Relaxed structures: Pt3Fe

A uniaxial stress strained Pt3Fe along [100]. Positive strain is tensile. The atoms and the rest of the lattice relaxed, so that the only stress is the imposed one.

Pt3Fe (P4/mmm), spin-polarized, relaxed in LDA (VASP):
{"group": "P4/mmm", "cell": {"a": 3.842, "c": 3.806}, "sites": [["Fe", "1a", 0, 0, 0], ["Pt", "1c", 0.5, 0.5, 0], ["Pt", "2e", 0, 0.5, 0.5]]}

Pt3Fe (P4/mmm), -0.8% uniaxial strain along [100], spin-polarized, relaxed in LDA (VASP):
{"group": "Pmmm", "cell": {"a": 3.811, "b": 3.818, "c": 3.851}, "sites": [["Fe", "1a", 0, 0, 0], ["Pt", "1d", 0.5, 0, 0.5], ["Pt", "1f", 0.5, 0.5, 0], ["Pt", "1g", 0, 0.5, 0.5]]}

Pt3Fe (P4/mmm), +0.8% uniaxial strain along [100], spin-polarized, relaxed in LDA (VASP):
{"group": "Pmmm", "cell": {"a": 3.793, "b": 3.833, "c": 3.872}, "sites": [["Fe", "1a", 0, 0, 0], ["Pt", "1d", 0.5, 0, 0.5], ["Pt", "1f", 0.5, 0.5, 0], ["Pt", "1g", 0, 0.5, 0.5]]}

Pt3Fe (P4/mmm), +1.6% uniaxial strain along [100], spin-polarized, relaxed in LDA (VASP):
{"group": "Pmmm", "cell": {"a": 3.781, "b": 3.825, "c": 3.903}, "sites": [["Fe", "1a", 0, 0, 0], ["Pt", "1d", 0.5, 0, 0.5], ["Pt", "1f", 0.5, 0.5, 0], ["Pt", "1g", 0, 0.5, 0.5]]}

Pt3Fe (P4/mmm), +1.6% uniaxial strain along [100], other dimensions held, spin-polarized, relaxed in LDA (VASP):
{"group": "Pmmm", "cell": {"a": 3.806, "b": 3.842, "c": 3.903}, "sites": [["Fe", "1a", 0, 0, 0], ["Pt", "1d", 0.5, 0, 0.5], ["Pt", "1f", 0.5, 0.5, 0], ["Pt", "1g", 0, 0.5, 0.5]]}
